Relaxed structures: TaCuZn2

The outermost plane of Cu on both faces of a (110) film of TaCuZn2 was replaced by Co, Ni or Au. The film has 16 atoms in its cell. They relaxed, at the in-plane lattice that an earlier step gave it.

A (110) film of TaCuZn2, about 8 Å thick, relaxed in PBEsol (VASP):
16
Lattice="7.1534 0 0 0 3.9484 0 0 0 18.9228" pbc="T T F"
Zn 1.985 0 6.498
Zn 5.168 0 6.498
Ta 0 1.974 6.573
Cu 3.577 1.974 6.574
Ta 0 0 8.433
Cu 3.577 0 8.511
Zn 1.981 1.974 8.48
Zn 5.173 1.974 8.48
Zn 1.981 0 10.443
Zn 5.173 0 10.443
Cu 3.577 1.974 10.412
Ta 0 1.974 10.49
Ta 0 0 12.35
Cu 3.577 0 12.349
Zn 1.985 1.974 12.425
Zn 5.168 1.974 12.425

A (110) film of TaCuZn2, about 8 Å thick, relaxed in WC (SIESTA):
16
Lattice="7.1534 0 0 0 3.9484 0 0 0 18.9228" pbc="T T F"
Zn 2 0 6.53
Zn 5.153 0 6.53
Ta 0 1.974 6.587
Cu 3.577 1.974 6.571
Ta 0 0 8.439
Cu 3.577 0 8.512
Zn 1.993 1.974 8.486
Zn 5.161 1.974 8.486
Zn 1.993 0 10.437
Zn 5.161 0 10.437
Cu 3.577 1.974 10.411
Ta 0 1.974 10.484
Ta 0 0 12.336
Cu 3.577 0 12.352
Zn 2 1.974 12.393
Zn 5.153 1.974 12.393

A (110) film of TaCuZn2, about 8 Å thick, with Co for the outermost Cu, spin-polarized, relaxed in PBEsol (VASP):
16
Lattice="7.1534 0 0 0 3.9484 0 0 0 18.9278" pbc="T T F"
Zn 2.022 0 6.477
Zn 5.132 0 6.477
Ta 0 1.974 6.572
Co 3.577 1.974 6.651
Ta 0 0 8.434
Cu 3.577 0 8.482
Zn 1.98 1.974 8.484
Zn 5.174 1.974 8.484
Zn 1.98 0 10.443
Zn 5.174 0 10.443
Cu 3.577 1.974 10.446
Ta 0 1.974 10.494
Co 3.577 0 12.277
Ta 0 0 12.355
Zn 2.022 1.974 12.451
Zn 5.132 1.974 12.451

A (110) film of TaCuZn2, about 8 Å thick, with Co for the outermost Cu, spin-polarized, relaxed in WC (SIESTA):
16
Lattice="7.1534 0 0 0 3.9484 0 0 0 18.9278" pbc="T T F"
Zn 2.032 0 6.513
Zn 5.122 0 6.513
Ta 0 1.974 6.585
Co 3.577 1.974 6.653
Ta 0 0 8.441
Cu 3.577 0 8.502
Zn 1.989 1.974 8.488
Zn 5.165 1.974 8.488
Zn 1.989 0 10.44
Zn 5.165 0 10.44
Cu 3.577 1.974 10.426
Ta 0 1.974 10.487
Ta 0 0 12.343
Co 3.577 0 12.275
Zn 2.032 1.974 12.415
Zn 5.122 1.974 12.415

A (110) film of TaCuZn2, about 8 Å thick, with Ni for the outermost Cu, relaxed in PBEsol (VASP):
16
Lattice="7.1534 0 0 0 3.9484 0 0 0 18.9278" pbc="T T F"
Zn 2.032 0 6.488
Zn 5.122 0 6.488
Ta 0 1.974 6.58
Ni 3.577 1.974 6.668
Ta 0 0 8.436
Cu 3.577 0 8.492
Zn 1.98 1.974 8.482
Zn 5.173 1.974 8.482
Zn 1.98 0 10.446
Zn 5.173 0 10.446
Cu 3.577 1.974 10.436
Ta 0 1.974 10.492
Ta 0 0 12.348
Ni 3.577 0 12.26
Zn 2.032 1.974 12.44
Zn 5.122 1.974 12.44

A (110) film of TaCuZn2, about 8 Å thick, with Ni for the outermost Cu, relaxed in WC (SIESTA):
16
Lattice="7.1534 0 0 0 3.9484 0 0 0 18.9278" pbc="T T F"
Zn 2.044 0 6.518
Zn 5.109 0 6.518
Ta 0 1.974 6.591
Ni 3.577 1.974 6.675
Ta 0 0 8.441
Cu 3.577 0 8.504
Zn 1.99 1.974 8.487
Zn 5.163 1.974 8.487
Zn 1.99 0 10.441
Zn 5.163 0 10.441
Cu 3.577 1.974 10.424
Ta 0 1.974 10.487
Ta 0 0 12.337
Ni 3.577 0 12.253
Zn 2.044 1.974 12.41
Zn 5.109 1.974 12.41

A (110) film of TaCuZn2, about 8 Å thick, with Au for the outermost Cu, relaxed in PBEsol (VASP):
16
Lattice="7.1534 0 0 0 3.9484 0 0 0 18.9278" pbc="T T F"
Zn 1.907 0 6.415
Zn 5.246 0 6.415
Au 3.577 1.974 6.374
Ta 0 1.974 6.562
Ta 0 0 8.428
Cu 3.577 0 8.522
Zn 1.973 1.974 8.498
Zn 5.18 1.974 8.498
Zn 1.973 0 10.43
Zn 5.18 0 10.43
Cu 3.577 1.974 10.406
Ta 0 1.974 10.5
Ta 0 0 12.365
Zn 1.907 1.974 12.512
Zn 5.246 1.974 12.512
Au 3.577 0 12.554

A (110) film of TaCuZn2, about 8 Å thick, with Au for the outermost Cu, relaxed in WC (SIESTA):
16
Lattice="7.1534 0 0 0 3.9484 0 0 0 18.9278" pbc="T T F"
Au 3.577 1.974 6.344
Zn 1.907 0 6.458
Zn 5.246 0 6.458
Ta 0 1.974 6.578
Ta 0 0 8.439
Cu 3.577 0 8.514
Zn 1.99 1.974 8.501
Zn 5.164 1.974 8.501
Zn 1.99 0 10.427
Zn 5.164 0 10.427
Cu 3.577 1.974 10.414
Ta 0 1.974 10.489
Ta 0 0 12.35
Zn 1.907 1.974 12.469
Zn 5.246 1.974 12.469
Au 3.577 0 12.584
